Cubic MoRu2Zn from first principles

MoRu2Zn was built from WRu2Zn (Fm-3m) by replacing W by Mo.

Method
Our DFT code relaxed the cell in r2SCAN, with our DFT code's soft PAW datasets, plane waves to 500 eV, Gaussian smearing of 0.1 eV. That geometry also served for RPA@r2SCAN (VASP). A copy was also relaxed with the hybrid HSE06 (our DFT code) and PBEsol (our DFT code).

Computing times, on virtual CPUs of a shared AMD EPYC server
Method | k-points | One run
r2SCAN (our DFT code) | 11×11×11 | 22 s on 1 CPU
r2SCAN (GPAW) | 11×11×11 | not given
PBEsol (our DFT code) | 11×11×11 | 12 s on 1 CPU
r2SCAN+SOC (VASP) | 11×11×11 | not given
SCAN (VASP) | 11×11×11 | not given
HSE06 (our DFT code) | 9×9×9 | 19 s on 4 CPUs
HSEsol (our DFT code) | 9×9×9 | 19 s on 4 CPUs
RPA@r2SCAN (VASP) | n/a | not given
One run is the wall time to compute the 4-atom cell from scratch, at fixed geometry with those k-points, plus any analysis of its bands, orbitals and charges, which differs between methods. The RPA's time for a cell covers about twenty starts of its program, on the primitive cell and several k-meshes, which count as one run.

The RPA's numerical error is about 5 meV per atom in a crystal with a clear gap and 15 in one without, or at times three times that, so it doesn't resolve smaller differences. The Fermi velocity is from interpolated bands, which at times puts it 10 to 20% too low. HSE06 tends to make a metal's bands too wide and its moments too large, so a GGA is often nearer to measurement. The density of states is a broadened average over interpolated bands, and can be 20% or more from the value at the Fermi level itself.

Structure
The crystal is cubic (Fm-3m). Its primitive cell in JSON:
{"lattice_angstrom": [[0.0, 3.0361, 3.0361], [3.0361, 0.0, 3.0361], [3.0361, 3.0361, 0.0]], "species": ["Zn", "Ru", "Ru", "Mo"], "fractional": [[0.5, 0.5, 0.5], [0.25, 0.25, 0.25], [0.75, 0.75, 0.75], [0.0, 0.0, 0.0]]}

Stability
At 0 K, PBEsol finds no imaginary vibration at the zone centre.

Properties
Property | r2SCAN | HSE06 | PBEsol | RPA@r2SCAN
Formation energy (eV/atom) | −0.113 | −0.182 | −0.045 | −0.089
Volume per atom (Å³) | 13.99 | 13.84 | 13.79 | n/a
Bulk modulus (GPa) | 264 | 275 | 270 | n/a
Density of states at E_F (states/eV per atom) | 0.21 | 0.11 | 0.26 | n/a
Shear modulus (GPa) | 107 | 123 | 101 | n/a
Debye temperature from elasticity (K) | 436 | 465 | 424 | n/a
Highest phonon at Γ (cm⁻¹) | n/a | 248 | 234 | n/a
Mean Fermi velocity (10⁵ m/s) | 4.7 | n/a | 4.8 | n/a

It has no band gap in r2SCAN, and the states at the Fermi level are mainly Ru d and Mo d. It has none in HSE06 or HSEsol either.